Relaxed structures: In6GaTe6Se

Biaxial strain was applied to In6GaTe6Se in the (0001) plane. Positive strain is tensile. The atoms and the rest of the lattice relaxed, so that the only stress is the imposed one.

In6GaTe6Se (R3m), -1% biaxial strain in the (0001) plane, relaxed in PBEsol (VASP):
{"group": "R3m", "cell": {"a": 4.247, "c": 74.426}, "sites": [["Ga", "3a", 0, 0, 0.2884], ["In", "3a", 0, 0, 0.1432], ["In", "3a", 0, 0, 0.4272], ["In", "3a", 0, 0, 0.5753], ["In", "3a", 0, 0, 0.7113], ["In", "3a", 0, 0, 0.8592], ["In", "3a", 0, 0, 0.9952], ["Se", "3a", 0, 0, 0.6419], ["Te", "3a", 0, 0, 0.0692], ["Te", "3a", 0, 0, 0.2167], ["Te", "3a", 0, 0, 0.354], ["Te", "3a", 0, 0, 0.5012], ["Te", "3a", 0, 0, 0.7852], ["Te", "3a", 0, 0, 0.9319]]}

In6GaTe6Se (R3m), +1% biaxial strain in the (0001) plane, relaxed in PBEsol (VASP):
{"group": "R3m", "cell": {"a": 4.332, "c": 72.727}, "sites": [["Ga", "3a", 0, 0, 0.7114], ["In", "3a", 0, 0, 0.005], ["In", "3a", 0, 0, 0.1406], ["In", "3a", 0, 0, 0.2889], ["In", "3a", 0, 0, 0.4245], ["In", "3a", 0, 0, 0.5728], ["In", "3a", 0, 0, 0.8568], ["Se", "3a", 0, 0, 0.3584], ["Te", "3a", 0, 0, 0.0681], ["Te", "3a", 0, 0, 0.2148], ["Te", "3a", 0, 0, 0.4987], ["Te", "3a", 0, 0, 0.6461], ["Te", "3a", 0, 0, 0.7831], ["Te", "3a", 0, 0, 0.9309]]}

In6GaTe6Se (R3m), +2% biaxial strain in the (0001) plane, relaxed in PBEsol (VASP):
{"group": "R3m", "cell": {"a": 4.375, "c": 71.804}, "sites": [["Ga", "3a", 0, 0, 0.2888], ["In", "3a", 0, 0, 0.1432], ["In", "3a", 0, 0, 0.4271], ["In", "3a", 0, 0, 0.5757], ["In", "3a", 0, 0, 0.7109], ["In", "3a", 0, 0, 0.8595], ["In", "3a", 0, 0, 0.9948], ["Se", "3a", 0, 0, 0.6414], ["Te", "3a", 0, 0, 0.0691], ["Te", "3a", 0, 0, 0.217], ["Te", "3a", 0, 0, 0.3539], ["Te", "3a", 0, 0, 0.5014], ["Te", "3a", 0, 0, 0.7852], ["Te", "3a", 0, 0, 0.932]]}

In6GaTe6Se (R3m), +2% biaxial strain in the (0001) plane, other dimensions held, relaxed in PBEsol (VASP):
{"group": "R3m", "cell": {"a": 4.375, "c": 73.605}, "sites": [["Ga", "3a", 0, 0, 0.2886], ["In", "3a", 0, 0, 0.1432], ["In", "3a", 0, 0, 0.4272], ["In", "3a", 0, 0, 0.5753], ["In", "3a", 0, 0, 0.7112], ["In", "3a", 0, 0, 0.8592], ["In", "3a", 0, 0, 0.9952], ["Se", "3a", 0, 0, 0.642], ["Te", "3a", 0, 0, 0.0693], ["Te", "3a", 0, 0, 0.2165], ["Te", "3a", 0, 0, 0.3544], ["Te", "3a", 0, 0, 0.5013], ["Te", "3a", 0, 0, 0.7852], ["Te", "3a", 0, 0, 0.9313]]}
